Relaxed structures: MgZnO2

Films of MgZnO2 with (110) faces were cut to different thicknesses. Each has the bulk's composition, and bare surfaces. Indices refer to the conventional cell of the ordered crystal (P4/mmm). On the cubic axes of the simpler crystal in which Mg and Zn aren't told apart, (110) is of the type {100}. The in-plane lattice was held at the bulk's, and all atoms relaxed.

MgZnO2 (P4/mmm), relaxed in r2SCAN+D4 (our DFT code):
{"group": "P4/mmm", "cell": {"a": 2.991, "c": 4.223}, "sites": [["Mg", "1a", 0, 0, 0], ["O", "1b", 0, 0, 0.5], ["O", "1c", 0.5, 0.5, 0], ["Zn", "1d", 0.5, 0.5, 0.5]]}

The (110) surface of MgZnO2 (P4/mmm), 8.5 Å film, relaxed in r2SCAN (our DFT code):
16
Lattice="4.2341 0 0 0 4.2417 0 0 0 19.3673" pbc="T T F"
O 0 0 6.518
Zn 2.117 0 6.524
Mg 0 2.121 6.539
O 2.117 2.121 6.452
Mg 0 0 8.631
O 2.117 0 8.631
O 0 2.121 8.629
Zn 2.117 2.121 8.598
O 0 0 10.739
Mg 0 2.121 10.736
O 2.117 2.121 10.736
Zn 2.117 0 10.769
Mg 0 0 12.828
O 0 2.121 12.849
Zn 2.117 2.121 12.843
O 2.117 0 12.915

The (110) surface of MgZnO2 (P4/mmm), 8.5 Å film, relaxed in r2SCAN+D4 (our DFT code):
16
Lattice="4.2229 0 0 0 4.23 0 0 0 19.3673" pbc="T T F"
O 0 0 6.522
Zn 2.111 0 6.527
Mg 0 2.115 6.541
O 2.111 2.115 6.454
Mg 0 0 8.632
O 2.111 0 8.633
O 0 2.115 8.63
Zn 2.111 2.115 8.601
O 0 0 10.737
Mg 0 2.115 10.735
O 2.111 2.115 10.734
Zn 2.111 0 10.767
Mg 0 0 12.826
O 0 2.115 12.845
Zn 2.111 2.115 12.84
O 2.111 0 12.913

The (110) surface of MgZnO2 (P4/mmm), 8.5 Å film, relaxed in PBEsol+D3(BJ) (SIESTA):
16
Lattice="4.2127 0 0 0 4.219 0 0 0 19.3673" pbc="T T F"
O 2.106 2.109 6.448
O 0 0 6.511
Zn 2.106 0 6.545
Mg 0 2.109 6.53
Mg 0 0 8.633
O 2.106 0 8.64
O 0 2.109 8.629
Zn 2.106 2.109 8.595
O 0 0 10.738
Mg 0 2.109 10.735
O 2.106 2.109 10.727
Zn 2.106 0 10.772
Mg 0 0 12.837
Zn 2.106 2.109 12.822
O 2.106 0 12.919
O 0 2.109 12.857

The (110) surface of MgZnO2 (P4/mmm), 12.7 Å film, relaxed in r2SCAN (our DFT code):
24
Lattice="4.2341 0 0 0 4.2417 0 0 0 23.6122" pbc="T T F"
O 0 0 6.521
Zn 2.117 0 6.523
Mg 0 2.121 6.543
O 2.117 2.121 6.455
Mg 0 0 8.635
O 2.117 0 8.628
O 0 2.121 8.633
Zn 2.117 2.121 8.601
O 0 0 10.748
Zn 2.117 0 10.75
Mg 0 2.121 10.746
O 2.117 2.121 10.74
Mg 0 0 12.866
O 2.117 0 12.872
O 0 2.121 12.864
Zn 2.117 2.121 12.863
O 0 0 14.979
Zn 2.117 0 15.011
Mg 0 2.121 14.978
O 2.117 2.121 14.984
Mg 0 0 17.069
O 0 2.121 17.091
Zn 2.117 2.121 17.089
O 2.117 0 17.158

The (110) surface of MgZnO2 (P4/mmm), 12.7 Å film, relaxed in PBEsol (our DFT code):
24
Lattice="4.2359 0 0 0 4.245 0 0 0 23.6122" pbc="T T F"
O 0 0 6.512
Zn 2.118 0 6.526
Mg 0 2.122 6.539
O 2.118 2.122 6.45
Mg 0 0 8.633
O 2.118 0 8.628
O 0 2.122 8.631
Zn 2.118 2.122 8.595
O 0 0 10.748
Mg 0 2.122 10.745
O 2.118 2.122 10.738
Zn 2.118 0 10.75
Mg 0 0 12.867
O 2.118 0 12.874
O 0 2.122 12.865
Zn 2.118 2.122 12.862
O 0 0 14.981
Zn 2.118 0 15.017
Mg 0 2.122 14.98
O 2.118 2.122 14.984
Mg 0 0 17.073
O 0 2.122 17.1
Zn 2.118 2.122 17.087
O 2.118 0 17.162

The (110) surface of MgZnO2 (P4/mmm), 12.7 Å film, relaxed in r2SCAN+D4 (our DFT code):
24
Lattice="4.2229 0 0 0 4.23 0 0 0 23.6122" pbc="T T F"
O 0 0 6.528
Zn 2.111 0 6.53
Mg 0 2.115 6.548
O 2.111 2.115 6.46
Mg 0 0 8.639
O 2.111 0 8.635
O 0 2.115 8.638
Zn 2.111 2.115 8.609
O 0 0 10.75
Mg 0 2.115 10.748
O 2.111 2.115 10.743
Zn 2.111 0 10.752
Mg 0 0 12.864
O 2.111 0 12.87
O 0 2.115 12.862
Zn 2.111 2.115 12.86
O 0 0 14.974
Zn 2.111 0 15.004
Mg 0 2.115 14.973
O 2.111 2.115 14.977
Mg 0 0 17.064
O 0 2.115 17.084
Zn 2.111 2.115 17.082
O 2.111 0 17.152

The (110) surface of MgZnO2 (P4/mmm), 12.7 Å film, relaxed in PBEsol+D3(BJ) (SIESTA):
24
Lattice="4.2127 0 0 0 4.219 0 0 0 23.6122" pbc="T T F"
O 0 0 6.523
Mg 0 2.109 6.543
O 2.106 2.109 6.462
Zn 2.106 0 6.553
Mg 0 0 8.644
O 2.106 0 8.644
O 0 2.109 8.643
Zn 2.106 2.109 8.615
O 2.106 2.109 10.743
O 0 0 10.752
Zn 2.106 0 10.756
Mg 0 2.109 10.75
Mg 0 0 12.862
O 2.106 0 12.869
O 0 2.109 12.86
Zn 2.106 2.109 12.857
O 0 0 14.969
Zn 2.106 0 14.998
Mg 0 2.109 14.968
O 2.106 2.109 14.968
Mg 0 0 17.069
O 0 2.109 17.09
Zn 2.106 2.109 17.059
O 2.106 0 17.15

The (110) surface of MgZnO2 (P4/mmm), 17.0 Å film, relaxed in r2SCAN (our DFT code):
32
Lattice="4.2341 0 0 0 4.2417 0 0 0 27.8571" pbc="T T F"
O 0 0 6.523
Zn 2.117 0 6.524
Mg 0 2.121 6.544
O 2.117 2.121 6.456
Mg 0 0 8.636
O 2.117 0 8.63
O 0 2.121 8.635
Zn 2.117 2.121 8.603
O 0 0 10.75
Zn 2.117 0 10.749
Mg 0 2.121 10.749
O 2.117 2.121 10.742
Mg 0 0 12.869
O 2.117 0 12.869
O 0 2.121 12.868
Zn 2.117 2.121 12.866
O 0 0 14.989
Zn 2.117 0 14.992
Mg 0 2.121 14.988
O 2.117 2.121 14.988
Mg 0 0 17.108
O 2.117 0 17.115
O 0 2.121 17.107
Zn 2.117 2.121 17.108
O 0 0 19.222
Mg 0 2.121 19.221
O 2.117 2.121 19.228
Zn 2.117 0 19.254
Mg 0 0 21.313
O 0 2.121 21.335
Zn 2.117 2.121 21.333
O 2.117 0 21.401

The (110) surface of MgZnO2 (P4/mmm), 17.0 Å film, relaxed in PBEsol (our DFT code):
32
Lattice="4.2359 0 0 0 4.245 0 0 0 27.8571" pbc="T T F"
O 0 0 6.513
Zn 2.118 0 6.526
Mg 0 2.122 6.539
O 2.118 2.122 6.451
Mg 0 0 8.633
O 2.118 0 8.627
O 0 2.122 8.632
Zn 2.118 2.122 8.596
O 0 0 10.748
Zn 2.118 0 10.748
Mg 0 2.122 10.747
O 2.118 2.122 10.739
Mg 0 0 12.869
O 2.118 0 12.869
O 0 2.122 12.867
Zn 2.118 2.122 12.864
O 0 0 14.99
Zn 2.118 0 14.993
Mg 0 2.122 14.988
O 2.118 2.122 14.988
Mg 0 0 17.111
O 2.118 0 17.118
O 0 2.122 17.109
Zn 2.118 2.122 17.109
O 0 0 19.225
Mg 0 2.122 19.224
O 2.118 2.122 19.23
Zn 2.118 0 19.261
Mg 0 0 21.318
O 0 2.122 21.344
Zn 2.118 2.122 21.332
O 2.118 0 21.406

The (110) surface of MgZnO2 (P4/mmm), 17.0 Å film, relaxed in r2SCAN+D4 (our DFT code):
32
Lattice="4.2229 0 0 0 4.23 0 0 0 27.8571" pbc="T T F"
O 0 0 6.537
Zn 2.111 0 6.537
O 2.111 2.115 6.467
Mg 0 2.115 6.556
Mg 0 0 8.648
O 2.111 0 8.642
O 0 2.115 8.646
Zn 2.111 2.115 8.615
O 2.111 2.115 10.749
O 0 0 10.758
Zn 2.111 0 10.756
Mg 0 2.115 10.757
Mg 0 0 12.872
O 2.111 0 12.871
O 0 2.115 12.871
Zn 2.111 2.115 12.868
O 0 0 14.986
Zn 2.111 0 14.989
Mg 0 2.115 14.985
O 2.111 2.115 14.986
Mg 0 0 17.1
O 2.111 0 17.108
O 0 2.115 17.099
Zn 2.111 2.115 17.101
O 0 0 19.211
Zn 2.111 0 19.242
Mg 0 2.115 19.209
O 2.111 2.115 19.216
Mg 0 0 21.301
O 0 2.115 21.321
Zn 2.111 2.115 21.32
O 2.111 0 21.39

The (110) surface of MgZnO2 (P4/mmm), 17.0 Å film, relaxed in PBEsol+D3(BJ) (SIESTA):
32
Lattice="4.2127 0 0 0 4.219 0 0 0 27.8571" pbc="T T F"
O 0 0 6.533
O 2.106 2.109 6.473
Zn 2.106 0 6.561
Mg 0 2.109 6.556
Zn 2.106 2.109 8.626
Mg 0 0 8.655
O 2.106 0 8.654
O 0 2.109 8.655
O 0 0 10.764
Zn 2.106 0 10.767
Mg 0 2.109 10.763
O 2.106 2.109 10.756
Mg 0 0 12.875
O 2.106 0 12.875
O 0 2.109 12.873
Zn 2.106 2.109 12.87
O 0 0 14.984
Zn 2.106 0 14.988
Mg 0 2.109 14.982
O 2.106 2.109 14.982
Mg 0 0 17.095
O 2.106 0 17.101
O 0 2.109 17.093
Zn 2.106 2.109 17.09
O 0 0 19.202
Zn 2.106 0 19.231
Mg 0 2.109 19.202
O 2.106 2.109 19.203
Mg 0 0 21.301
O 0 2.109 21.324
Zn 2.106 2.109 21.296
O 2.106 0 21.384
